Relaxed structures: NaGaPH

In NaGaPH, every P atom was replaced by As or Sb. Each began in the structure of NaGaPH, and the atoms and the lattice relaxed within its symmetry.

NaGaPH (P63mc), relaxed in PBEsol (VASP):
{"group": "P6_3mc", "cell": {"a": 3.823, "c": 10.705}, "sites": [["Ga", "2a", 0, 0, 0.2351], ["H", "2a", 0, 0, 0.0815], ["Na", "2b", "1/3", "2/3", 0.0021], ["P", "2b", "1/3", "2/3", 0.3119]]}

NaGaPH (P63mc), relaxed in vdW-DF-C09 (SIESTA):
{"group": "P6_3mc", "cell": {"a": 3.859, "c": 10.656}, "sites": [["Ga", "2a", 0, 0, 0.2342], ["H", "2a", 0, 0, 0.0784], ["Na", "2b", "1/3", "2/3", 0.0039], ["P", "2b", "1/3", "2/3", 0.3141]]}

NaGaAsH (P63mc), relaxed in PBEsol (VASP):
{"group": "P6_3mc", "cell": {"a": 3.96, "c": 10.756}, "sites": [["As", "2b", "1/3", "2/3", 0.3141], ["Ga", "2a", 0, 0, 0.231], ["H", "2a", 0, 0, 0.0784], ["Na", "2b", "1/3", "2/3", 0.0071]]}

NaGaSbH (P63mc), relaxed in PBEsol (VASP):
{"group": "P6_3mc", "cell": {"a": 4.239, "c": 11.097}, "sites": [["Ga", "2a", 0, 0, 0.2236], ["H", "2a", 0, 0, 0.0763], ["Na", "2b", "1/3", "2/3", 0.0162], ["Sb", "2b", "1/3", "2/3", 0.3146]]}

NaGaSbH (P63mc), relaxed in vdW-DF-C09 (SIESTA):
{"group": "P6_3mc", "cell": {"a": 4.27, "c": 11.059}, "sites": [["Ga", "2a", 0, 0, 0.2235], ["H", "2a", 0, 0, 0.074], ["Na", "2b", "1/3", "2/3", 0.0164], ["Sb", "2b", "1/3", "2/3", 0.3168]]}

NaGaAsH (P63mc), held on the lattice of NaGaPH, relaxed in r2SCAN (VASP):
{"group": "P6_3mc", "cell": {"a": 3.833, "c": 10.695}, "sites": [["As", "2b", "1/3", "2/3", 0.3159], ["Ga", "2a", 0, 0, 0.2295], ["H", "2a", 0, 0, 0.0775], ["Na", "2b", "1/3", "2/3", 0.0078]]}

NaGaAsH (P63mc), held on the lattice of NaGaPH, relaxed in PBEsol (VASP):
{"group": "P6_3mc", "cell": {"a": 3.823, "c": 10.705}, "sites": [["As", "2b", "1/3", "2/3", 0.317], ["Ga", "2a", 0, 0, 0.2292], ["H", "2a", 0, 0, 0.0767], ["Na", "2b", "1/3", "2/3", 0.0077]]}
